Relaxed structures: HfC

In HfC, one C atom in 16 was replaced by B or N. All runs used one cell of 32 atoms, in which the atoms and the lattice relaxed.

B substituting for C in HfC (Fm-3m), 1 in 16, relaxed in LDA (Quantum ESPRESSO):
{"group": "Im-3m", "cell": {"a": 9.172}, "sites": [["B", "2a", 0, 0, 0], ["C", "6b", 0, 0, 0.5], ["C", "24h", 0, 0.2505, 0.2505], ["Hf", "8c", 0.25, 0.25, 0.25], ["Hf", "12d", 0, 0.25, 0.5], ["Hf", "12e", 0, 0, 0.2538]]}

N substituting for C in HfC (Fm-3m), 1 in 16, relaxed in LDA (Quantum ESPRESSO):
{"group": "Im-3m", "cell": {"a": 9.142}, "sites": [["C", "6b", 0, 0, 0.5], ["C", "24h", 0, 0.2494, 0.2494], ["Hf", "8c", 0.25, 0.25, 0.25], ["Hf", "12d", 0, 0.25, 0.5], ["Hf", "12e", 0, 0, 0.2503], ["N", "2a", 0, 0, 0]]}
